Crystal record: Cu4Al3 (R3m)

The starting structure is that of Cu (Fm-3m), with 3/7 of the Cu replaced by Al in one ordered arrangement.

The geometry is from r2SCAN (our DFT code, 500 eV cutoff) under symmetry constraints. Values from PBEsol (our DFT code) and the machine-learned potential PET-OMat-S follow a separate relaxation.

Computing times, on virtual CPUs of a shared AMD EPYC server
Method | k-points | One run
r2SCAN (our DFT code) | 15×15×15 | 2.2 min on 2 CPUs
r2SCAN (VASP) | 15×15×15 | not given
PBEsol (our DFT code) | 15×15×15 | 2.7 min on 1 CPU
r2SCAN (our DFT code, second run) | 15×15×15 | 2.5 min on 1 CPU
OFR2 (VASP) | 15×15×15 | not given
HSE06 (our DFT code) | 14×14×14 | 1.7 min on 16 CPUs
HISS (our DFT code) | 14×14×14 | 97 s on 16 CPUs
PET-OMat-S | n/a | under 1 s on 1 CPU
One run is the wall time to compute the 7-atom cell from scratch, at fixed geometry with those k-points, plus any analysis of its bands, orbitals and charges, which differs between methods.

The density of states is a broadened average over interpolated bands, and can be 20% or more from the value at the Fermi level itself.

The crystal is trigonal (R3m). Its primitive cell in extended XYZ format, in Å:
7
Lattice="1.3604 2.3563 0 -1.3604 2.3563 0 0 -1.5709 14.3692" pbc="T T T"
Al 0 3.142 8.378
Al 0 0 6.061
Al 0 3.142 1.97
Cu 0 3.142 14.323
Cu 0 0 12.343
Cu 0 1.571 10.375
Cu 0 1.571 4.027

At 0 K, PBEsol finds no imaginary vibration at the zone centre.

Property | Method and value
Formation energy (eV/atom) | r2SCAN gives −0.051, PBEsol gives −0.046, PET-OMat-S gives −0.059
Volume per atom (Å³) | r2SCAN gives 13.16, PBEsol gives 13.11, PET-OMat-S gives 13.48
Bulk modulus (GPa) | PET-OMat-S gives 113
Density of states at E_F (states/eV per atom) | r2SCAN gives 0.21, PBEsol gives 0.24
Highest phonon at Γ (cm⁻¹) | PBEsol gives 336, PET-OMat-S gives 357

It has no band gap in r2SCAN. It has none in HSE06 or HISS either. The force field EAM disagrees on the bulk modulus, giving 151 GPa.